Relaxed structures: PbTiNAs

In PbTiNAs, every Ti atom was replaced by V or Ge. Each began in the structure of PbTiNAs, and the atoms and the lattice relaxed within its symmetry.

PbGeNAs (P3m1), held on the lattice of PbTiNAs, relaxed in PBE (VASP):
{"group": "P3m1", "cell": {"a": 3.287, "c": 8.535}, "sites": [["As", "1b", "1/3", "2/3", 0.7719], ["Ge", "1b", "1/3", "2/3", 0.4841], ["N", "1a", 0, 0, 0.4031], ["Pb", "1a", 0, 0, 0.1009]]}
